Relaxed structures: CdHgTe2

One point defect at a time was put into CdHgTe2: Te vacancy; Cu interstitial. The perfect cell has 36 atoms. Its lattice was held, and the atoms relaxed.

CdHgTe2 (P3121), relaxed in r2SCAN:
{"group": "P3_121", "cell": {"a": 4.608, "c": 21.069}, "sites": [["Cd", "3b", 0, 0.6243, "1/6"], ["Hg", "3a", 0, 0.6537, "2/3"], ["Te", "6c", 0.054, 0.5467, 0.9131]]}

CdHgTe2 (P3121), relaxed in PBEsol:
{"group": "P3_121", "cell": {"a": 4.513, "c": 20.523}, "sites": [["Cd", "3b", 0, 0.6064, "1/6"], ["Hg", "3a", 0, 0.6404, "2/3"], ["Te", "6c", 0.0286, 0.5515, 0.9148]]}

CdHgTe2 (P3121), relaxed in r2SCAN+D3(BJ):
{"group": "P3_121", "cell": {"a": 4.548, "c": 20.881}, "sites": [["Cd", "3b", 0, 0.3804, "1/6"], ["Hg", "3a", 0, 0.3495, "2/3"], ["Te", "6c", 0.0444, 0.4934, 0.4194]]}

A neutral Te vacancy in CdHgTe2 (P3121), 36-atom cell, relaxed in r2SCAN:
35
Lattice="6.9127 -3.991 0 -6.9127 -3.991 0 0 0 -21.0689" pbc="T T T"
Hg 1.395 -5.469 -21.026
Te 4.584 -4.299 -19.191
Te -4.701 -4.275 -19.129
Te 0.145 -4.511 -18.804
Cd -2.395 -3.022 -18.117
Cd 1.524 -2.479 -17.281
Cd -0.833 -6.783 -17.223
Te -0.956 -2.152 -15.851
Te -3.127 -5.937 -15.709
Hg 0.964 -7.194 -15.025
Hg 3.822 -3.875 -13.852
Hg -0.363 -3.606 -13.562
Te 1.308 -1.483 -12.437
Te -0.891 -5.904 -12.211
Te -3.306 -1.984 -12.226
Cd -3.303 -5.609 -10.665
Cd -0.851 -1.499 -10.613
Cd 1.395 -5.579 -10.467
Te -0.11 -3.762 -8.856
Te 4.495 -3.81 -8.889
Te -4.691 -3.845 -8.83
Hg -0.808 -6.578 -7.101
Hg -3.045 -2.624 -7.082
Hg 1.515 -2.608 -7.049
Te -3.601 -5.829 -5.182
Te 0.968 -5.829 -5.198
Te -1.316 -1.816 -5.166
Cd -0.629 -4.045 -3.554
Cd -5.186 -4.027 -3.544
Cd 3.985 -4.031 -3.516
Te -1.35 -6.175 -1.777
Te -3.671 -2.196 -1.801
Te 0.995 -2.23 -1.829
Hg -0.774 -1.231 -0.09
Hg -3.265 -5.479 -0.011

A neutral Te vacancy in CdHgTe2 (P3121), 36-atom cell, relaxed in PBEsol:
35
Lattice="6.7694 -3.9083 0 -6.7694 -3.9083 0 0 0 -20.5228" pbc="T T T"
Hg -3.211 -5.496 -20.464
Te -4.716 -4.072 -18.696
Te 4.513 -4.046 -18.634
Te 0.112 -4.308 -18.336
Cd -2.416 -2.893 -17.706
Cd 1.462 -2.321 -16.842
Cd -0.653 -6.538 -16.649
Te -1.033 -2.025 -15.434
Te -3.067 -5.669 -15.304
Hg 0.953 -7.211 -14.455
Hg 3.693 -3.744 -13.502
Hg -0.567 -3.681 -13.322
Te 1.241 -1.563 -12.197
Te -3.338 -2.052 -12.027
Te -0.916 -5.923 -11.865
Cd -3.297 -5.509 -10.378
Cd -0.926 -1.545 -10.418
Cd 1.376 -5.491 -10.172
Te 4.332 -3.819 -8.656
Te -0.177 -3.743 -8.624
Te -4.674 -3.836 -8.548
Hg -0.806 -6.389 -6.941
Hg -3.011 -2.478 -6.901
Hg 1.431 -2.498 -6.837
Te -3.387 -5.698 -5.085
Te 1.082 -5.692 -5.102
Te -1.147 -1.751 -5.071
Cd -0.534 -3.962 -3.466
Cd -4.958 -3.94 -3.433
Cd 3.991 -3.948 -3.415
Te 1.085 -2.209 -1.751
Te -1.202 -6.053 -1.688
Te -3.435 -2.168 -1.712
Hg -0.758 -1.179 -0.083
Hg 1.337 -5.385 -0.003

A neutral Te vacancy in CdHgTe2 (P3121), 36-atom cell, relaxed in r2SCAN+D3(BJ):
35
Lattice="6.822 -3.9387 0 -6.822 -3.9387 0 0 0 -20.8813" pbc="T T T"
Hg -3.222 -5.422 -20.859
Hg 1.355 -5.39 -20.857
Te -4.701 -4.164 -18.973
Te 4.484 -4.172 -19.016
Te 0.104 -4.4 -18.651
Cd -2.432 -2.924 -17.916
Cd 1.498 -2.419 -17.135
Cd -0.79 -6.672 -17.04
Te -0.968 -2.038 -15.692
Te -3.088 -5.783 -15.563
Hg 1.12 -6.962 -14.912
Hg 3.736 -3.796 -13.734
Hg -0.399 -3.604 -13.485
Te 1.289 -1.503 -12.346
Te -3.307 -2.018 -12.192
Te -0.889 -5.89 -12.118
Cd -3.278 -5.575 -10.568
Cd -0.87 -1.526 -10.55
Cd 1.381 -5.53 -10.377
Te -0.143 -3.758 -8.77
Te 4.401 -3.815 -8.806
Te -4.657 -3.836 -8.731
Hg -0.785 -6.499 -7.058
Hg -3.011 -2.59 -7.004
Hg 1.488 -2.58 -6.982
Te 1.005 -5.758 -5.162
Te -3.503 -5.754 -5.144
Te -1.238 -1.78 -5.134
Cd -5.096 -3.995 -3.495
Cd -0.601 -4.001 -3.524
Cd 3.956 -3.992 -3.474
Te -3.57 -2.194 -1.759
Te 1.018 -2.235 -1.773
Te -1.289 -6.103 -1.734
Hg -0.787 -1.235 -0.069

A neutral Cu interstitial in CdHgTe2 (P3121), 36-atom cell, relaxed in r2SCAN:
37
Lattice="6.9127 -3.991 0 -6.9127 -3.991 0 0 0 -21.0689" pbc="T T T"
Hg 1.611 -5.322 -21.057
Hg -0.673 -1.346 -21.042
Te -4.633 -4.198 -19.27
Te -0.053 -4.195 -19.259
Te 4.55 -4.192 -19.275
Cd -0.857 -6.475 -17.571
Cd -3.154 -2.468 -17.567
Cd 1.463 -2.478 -17.572
Te -3.218 -6.037 -15.857
Te 1.379 -6.048 -15.868
Te -0.911 -2.06 -15.868
Hg -5.377 -4.105 -14.093
Hg -0.769 -4.1 -14.077
Hg 3.856 -4.098 -14.1
Te -0.983 -6.034 -12.166
Te -3.27 -2.07 -12.243
Te 1.3 -2.054 -12.202
Cd -3.285 -5.468 -10.564
Cd 1.387 -5.414 -10.641
Cd -0.964 -1.489 -10.545
Te -4.838 -3.759 -8.836
Te -0.211 -3.78 -8.793
Te 4.264 -3.822 -8.828
Cu 2.127 -5.085 -7.897
Hg -2.883 -2.966 -6.959
Hg 1.357 -2.368 -6.974
Hg -1.03 -6.709 -6.875
Te 1.069 -5.685 -5.399
Te -3.563 -5.686 -5.195
Te -1.191 -1.709 -5.164
Cd -5.15 -3.857 -3.542
Cd -0.423 -3.905 -3.51
Cd 4.059 -3.898 -3.481
Te -1.159 -6.129 -1.877
Te -3.523 -2.137 -1.853
Te 1.142 -2.104 -1.822
Hg -2.966 -5.281 -0.038

A neutral Cu interstitial in CdHgTe2 (P3121), 36-atom cell, relaxed in PBEsol:
37
Lattice="6.7694 -3.9083 0 -6.7694 -3.9083 0 0 0 -20.5228" pbc="T T T"
Hg 1.533 -5.286 -20.493
Hg -0.707 -1.384 -20.487
Te -4.628 -4.028 -18.799
Te -0.146 -4.023 -18.786
Te 4.363 -4.013 -18.808
Cd -0.865 -6.297 -17.11
Cd -3.109 -2.371 -17.113
Cd 1.412 -2.385 -17.116
Te -3.177 -5.789 -15.415
Te 1.331 -5.795 -15.431
Te -0.912 -1.878 -15.433
Hg -5.193 -4.008 -13.732
Hg -0.656 -3.997 -13.734
Hg 3.854 -4.008 -13.737
Te -3.204 -2.139 -11.953
Te -0.959 -6.02 -11.917
Te 1.282 -2.122 -11.914
Cd 1.356 -5.308 -10.392
Cd -3.182 -5.36 -10.308
Cd -0.927 -1.506 -10.278
Te -4.799 -3.752 -8.605
Te -0.31 -3.805 -8.551
Te 4.17 -3.782 -8.617
Cu 2.022 -4.926 -7.698
Hg -2.869 -2.866 -6.771
Hg 1.31 -2.291 -6.814
Hg -0.99 -6.548 -6.686
Te 1.13 -5.543 -5.232
Te -3.404 -5.546 -5.073
Te -1.095 -1.643 -5.05
Cd -5.023 -3.793 -3.422
Cd -0.427 -3.839 -3.407
Cd 3.964 -3.822 -3.372
Te -1.037 -6.061 -1.787
Te -3.347 -2.142 -1.758
Te 1.2 -2.113 -1.746
Hg -2.952 -5.263 -0.022

A neutral Cu interstitial in CdHgTe2 (P3121), 36-atom cell, relaxed in r2SCAN+D3(BJ):
37
Lattice="6.822 -3.9387 0 -6.822 -3.9387 0 0 0 -20.8813" pbc="T T T"
Hg 1.574 -5.279 -20.864
Hg -0.686 -1.351 -20.855
Te -4.617 -4.117 -19.11
Te -0.099 -4.115 -19.099
Te 4.446 -4.106 -19.116
Cd -0.847 -6.385 -17.41
Cd -3.116 -2.429 -17.41
Cd 1.441 -2.441 -17.416
Te -3.178 -5.91 -15.701
Te 1.362 -5.916 -15.709
Te -0.899 -1.976 -15.715
Hg -5.273 -4.052 -13.966
Hg -0.726 -4.045 -13.961
Hg 3.836 -4.048 -13.973
Te -0.958 -6.013 -12.087
Te -3.207 -2.096 -12.139
Te 1.305 -2.083 -12.104
Cd 1.379 -5.317 -10.571
Cd -3.212 -5.377 -10.473
Cd -0.921 -1.455 -10.452
Te 4.21 -3.773 -8.75
Te -4.818 -3.729 -8.762
Te -0.262 -3.762 -8.716
Cu 2.071 -4.995 -7.83
Hg -2.861 -2.927 -6.9
Hg 1.319 -2.306 -6.927
Hg -1 -6.607 -6.805
Te 1.094 -5.588 -5.331
Te -3.488 -5.593 -5.157
Te -1.155 -1.665 -5.128
Cd -0.443 -3.862 -3.474
Cd -5.099 -3.818 -3.495
Cd 3.974 -3.853 -3.446
Te -1.111 -6.088 -1.846
Te -3.436 -2.145 -1.816
Te 1.158 -2.116 -1.791
Hg -2.942 -5.245 -0.03
